Tetragonal LaCoAl6 from first principles

This crystal was modelled from LaIrAl6 (P4/mmm) by replacing Ir by Co.

Structure relaxed by r2SCAN in our DFT code. Relaxed separately: PBEsol (our DFT code) and LAK (VASP).

Computing times, on virtual CPUs of a shared AMD EPYC server
Method | k-points | One run
r2SCAN (our DFT code) | 8×8×4 | 47 s on 1 CPU
PBEsol (our DFT code) | 8×8×4 | 19 s on 1 CPU
LAK (VASP) | 8×8×4 | not given
r2SCAN-L (VASP) | 8×8×4 | not given
One run is the wall time to compute the 8-atom cell from scratch, at fixed geometry with those k-points, plus any analysis of its bands, orbitals and charges, which differs between methods.

The properties listed below are for a state with no moment on Co. The resistivity is only the part that phonons cause in a perfect, ordered crystal, by the Boltzmann equation with harmonic phonons and no thermal expansion. In tests, half of 74 compounds measured 1.1 to 2 times r2SCAN's value, or 1.2 to 2.1 times PBEsol's, in part from their defects. A quarter measured more, carbides often several times as much, and a few about a third less than was computed. The mean over directions is the inverse of the mean conductivity, and is near a polycrystal's value. The density of states is a broadened average over interpolated bands, and can be 20% or more from the value at the Fermi level itself.

The crystal is tetragonal (P4/mmm). Its primitive cell in fractional coordinates:
a, b, c = 4.205, 4.205, 8.378 Å; α, β, γ = 90°, 90°, 90°
Al 0.5 0.5 0.1496
Al 0.5 0.5 0.8504
Al 0 0.5 0.3452
Al 0 0.5 0.6548
Al 0.5 0 0.3452
Al 0.5 0 0.6548
La 0 0 0
Co 0 0 0.5

At 0 K, r2SCAN finds no imaginary vibration in a supercell of 144 atoms.

Property | Method and value
Formation energy (eV/atom) | r2SCAN gives −0.381, PBEsol gives −0.375, LAK gives −0.339
Volume per atom (Å³) | r2SCAN gives 18.52, PBEsol gives 18.24, LAK gives 18.79
Resistivity from phonons at 300 K (mean over directions), in μΩ cm | r2SCAN gives 20.5, PBEsol gives 18.9
Bulk modulus (GPa) | PBEsol gives 91
Density of states at E_F (states/eV per atom) | r2SCAN gives 0.39, PBEsol gives 0.42, LAK gives 0.40
Shear modulus (GPa) | PBEsol gives 55

It has no band gap in r2SCAN, and the states at the Fermi level are mainly Al p and Co d.